MgScIrCu (F-43m)

The starting structure is a calculated one from the Alexandria database (agm001343193).

Method
Our DFT code relaxed the cell in r2SCAN, with our DFT code's soft PAW datasets, plane waves to 500 eV, Gaussian smearing of 0.1 eV. A copy was also relaxed with the hybrid HSE06 (our DFT code).

Computing times, on virtual CPUs of a shared Intel Xeon server
Method | k-points | One run
r2SCAN (our DFT code) | 11×11×11 | 61 s on 1 CPU
revTPSS (VASP) | 11×11×11 | not given
HSE12s (our DFT code) | 9×9×9 | 93 s on 4 CPUs
HSE06 (our DFT code) | 9×9×9 | 83 s on 4 CPUs
One run is the wall time to compute the 4-atom cell from scratch, at fixed geometry with those k-points, plus any analysis of its bands, orbitals and charges, which differs between methods.

The plasma energy is the unscreened one, from the bands' slopes on the Fermi surface, which was sampled on a fine grid of its own, and not on the k-mesh. It is not the plasmon's energy, which is shifted by transitions between bands. Among metals that have been measured, Drude fits to optical data mostly come within 10% of such values for simple and noble metals. They are up to about 40% lower for transition metals and their compounds, and lower still for strongly correlated ones. Spin-orbit coupling can matter with Ir: in tests on metals with 5d elements, it lowered the plasma energy by 5% typically and 17% at most. The resistivity is only the part that phonons cause in a perfect, ordered crystal, by the Boltzmann equation with harmonic phonons and no thermal expansion. In tests, half of 74 compounds measured 1.1 to 2 times r2SCAN's value, or 1.2 to 2.1 times PBEsol's, in part from their defects. A quarter measured more, carbides often several times as much, and a few about a third less than was computed. Spin-orbit coupling is left out, and can matter with Ir: in tests with Ta, W, Re, Ir and Pt, leaving it out put the resistivity 4 to 36% low. HSE06 tends to make a metal's bands too wide and its moments too large, so a GGA is often nearer to measurement.

Structure
The crystal is cubic (F-43m). Its primitive cell in fractional coordinates:
a, b, c = 4.475, 4.475, 4.475 Å; α, β, γ = 60°, 60°, 60°
Mg 0.5 0.5 0.5
Sc 0 0 0
Cu 0.25 0.25 0.25
Ir 0.75 0.75 0.75

Properties
Method | Formation energy (eV/atom) | Volume per atom (Å³) | Resistivity from phonons at 300 K (mean over directions), in μΩ cm | Drude plasma energy (mean over directions), in eV
r2SCAN | −0.529 | 15.84 | 13.5 | 5.50
HSE06 | −0.561 | 16.01 | n/a | n/a

It has no band gap in r2SCAN. It has none in HSE12s or HSE06 either.

Stability
At 0 K, r2SCAN finds no imaginary vibration in a supercell of 256 atoms.